Computed properties of Pd3Cu4 (R-3)

The starting structure is a calculated one from the Alexandria database (agm003289948).

Method
VASP relaxed the cell in PBEsol, with PBE PAW potentials (Cu, Pd), a 500 eV cutoff, Gaussian smearing of 0.1 eV. That geometry also served for r2SCAN (VASP). A copy was also relaxed with the machine-learned potential SevenNet-0.

Computing times, on virtual CPUs of a shared Intel Xeon server
Method | k-points | One run
PBEsol (VASP) | 7×7×7 | 3.6 min on 4 CPUs
r2SCAN (VASP) | 7×7×7 | 4 min on 16 CPUs
MS-B86bl (VASP) | 7×7×7 | 3.9 min on 16 CPUs
SevenNet-0 | n/a | under 1 s on 1 CPU
One run is the wall time to compute the 14-atom cell from scratch, at fixed geometry with those k-points, plus any analysis of its bands, orbitals and charges, which differs between methods.

The density of states is a broadened average over interpolated bands, and can be 20% or more from the value at the Fermi level itself. A review of the runs doubts the density of states, as the average over energy may be far from the value at the Fermi level itself, and can even change the other way.

Structure
The crystal is trigonal (R-3). Its primitive cell in extended XYZ format, in Å:
14
Lattice="5.5093 3.1808 1.7011 -5.5093 3.1808 1.7011 0 -6.3616 1.7011" pbc="T T T"
Cu 0 0 0
Cu 0 0 2.552
Cu 2.293 0.432 1.744
Cu -2.293 -0.432 3.36
Cu -0.773 -2.201 1.744
Cu 0.773 2.201 3.36
Cu -1.52 1.77 1.744
Cu 1.52 -1.77 3.36
Pd -3.129 -2.736 2.589
Pd 3.129 2.736 2.515
Pd -0.805 4.077 2.589
Pd 0.805 -4.077 2.515
Pd 3.933 -1.342 2.589
Pd -3.933 1.342 2.515

Properties
Formation energy (eV/atom): PBEsol gives −0.111, SevenNet-0 gives −0.109
Density of states within 0.4 eV of E_F (states/eV per atom): PBEsol gives 0.64, r2SCAN gives 0.52

Experiment
A sample of this composition has been made, with a cell that fits Pm-3m (Kareva, 2016).

Stability
At 0 K, SevenNet-0 finds almost no stiffness against one strain.